Computed properties of WV2C2Si (P63/mmc)

WV2C2Si was derived from WTi2C2Si (P63/mmc; itself made from Ti3C2Si by substitution) by replacing Ti by V.

PBEsol: plane-wave DFT (our DFT code), gave the structure
HSE06: hybrid DFT (our DFT code), relaxed for itself

Computing times, on virtual CPUs of a shared Intel Xeon server
Method | k-points | One run
PBEsol (our DFT code) | 13×13×2 | 39 s on 1 CPU
r2SCAN (our DFT code) | 13×13×2 | 46 s on 1 CPU
SCAN+rVV10 (VASP) | 13×13×2 | not given
HSE06 (our DFT code) | 12×12×2 | 57 s on 6 CPUs
PBEsol+DMFT (w2dynamics) | 16×16×2 | not given
One run is the wall time to compute the 12-atom cell from scratch, at fixed geometry with those k-points, plus any analysis of its bands, orbitals and charges, which differs between methods. DMFT's k-points and times are for primitive cells, which can have fewer atoms, and one run covers its bands and all the iterations of its loop.

The formation energy's elemental references include diamond-cubic C. The resistivity is only the part that phonons cause in a perfect, ordered crystal, by the Boltzmann equation with harmonic phonons and no thermal expansion. In tests, half of 74 compounds measured 1.1 to 2 times r2SCAN's value, or 1.2 to 2.1 times PBEsol's, in part from their defects. A quarter measured more, carbides often several times as much, and a few about a third less than was computed. Spin-orbit coupling is left out, and can matter with W: in tests with Ta, W, Re, Ir and Pt, leaving it out put the resistivity 4 to 36% low. With a mean free path under about 3 nm a real metal's resistivity begins to saturate. That is left out, and may be why PBEsol puts titanium's and vanadium's about 25% high. The mean over directions is the inverse of the mean conductivity, and is near a polycrystal's value. HSE06 tends to make a metal's bands too wide and its moments too large, so a GGA is often nearer to measurement.

{"space_group": "P63/mmc (No. 194)", "abc_angstrom": [2.978, 2.978, 17.034], "angles": [90, 90, 120], "sites": [["C", "4f", 0.3333, 0.6667, 0.0769], ["Si", "2b", 0, 0, 0.25], ["V", "4f", 0.6667, 0.3333, 0.1386], ["W", "2a", 0, 0, 0]]}

Method | Formation energy (eV/atom) | Volume per atom (Å³) | Resistivity from phonons at 300 K (mean over directions), in μΩ cm | Bulk modulus (GPa)
PBEsol | −0.369 | 10.90 | 55.8 | 251
HSE06 | −0.324 | 10.85 | n/a | 261

It has no band gap in PBEsol, and the states at the Fermi level are mainly V d. It has none in HSE06 either. Dynamical mean-field theory (PBEsol+DMFT in w2dynamics; U = 4.9 eV and J = 0.64 eV on V d) describes the paramagnet at 600 K. Such results depend on U and J. The paramagnet is a Fermi liquid. It has a mass enhancement of 1.2 and no large unscreened d moment.

At 0 K, PBEsol finds no imaginary vibration in a supercell of 600 atoms.